Relaxed structures: Si3GeSn2

Films of Si3GeSn2 with (100) faces were cut to different thicknesses. Hydrogen caps every broken bond. Indices refer to the conventional cell of the ordered crystal (Imm2). On the tetragonal axes of the simpler crystal in which Si and Ge aren't told apart, (100) is of the type {100}. The in-plane lattice was held at the bulk's, and all atoms relaxed.

The (100) surface of Si3GeSn2 (Imm2), 4.1 Å film, hydrogen-capped, relaxed in PBEsol (VASP):
24
Lattice="17.533 0 0 0 4.1343 0 0 0 17.8673" pbc="T T F"
H 14.18 0 6.347
H 2.419 0 6.607
H 10.818 2.067 6.566
H 16.599 2.067 6.748
H 8.16 0 6.786
H 5.06 2.067 6.774
Sn 13.194 0 7.763
Si 11.695 2.067 7.79
Sn 1.412 0 8.007
Si 7.277 0 8.008
Ge 5.991 2.067 8.011
Si 17.444 2.067 7.995
Si 8.677 0 9.872
Ge 14.757 0 9.856
Sn 10.179 2.067 9.861
Si 16.043 2.067 9.86
Si 2.929 0 10.077
Sn 4.427 2.067 10.104
H 7.832 0 11.119
H 13.827 0 11.094
H 16.927 2.067 11.081
H 2.051 0 11.301
H 11.186 2.067 11.26
H 5.414 2.067 11.52

The (100) surface of Si3GeSn2 (Imm2), 6.2 Å film, hydrogen-capped, relaxed in PBEsol (VASP):
30
Lattice="17.533 0 0 0 4.1343 0 0 0 19.9271" pbc="T T F"
H 14.165 0 6.429
H 2.25 0 6.462
H 5.234 2.067 6.6
H 10.802 2.067 6.647
H 16.455 2.067 6.843
H 8.337 0 6.855
Sn 13.178 0 7.847
Sn 1.347 0 7.932
Ge 6.074 2.067 7.902
Si 11.676 2.067 7.875
Si 7.36 0 8.005
Si 17.376 2.067 8.037
Si 2.929 0 9.964
Si 8.637 0 9.964
Ge 14.734 0 9.964
Sn 4.451 2.067 9.964
Sn 10.169 2.067 9.964
Si 16.052 2.067 9.964
Si 7.36 0 11.922
Si 17.376 2.067 11.89
Sn 1.347 0 11.995
Ge 6.074 2.067 12.025
Sn 13.178 0 12.08
Si 11.676 2.067 12.052
H 8.337 0 13.072
H 16.455 2.067 13.084
H 5.234 2.067 13.327
H 10.802 2.067 13.28
H 2.25 0 13.465
H 14.165 0 13.498
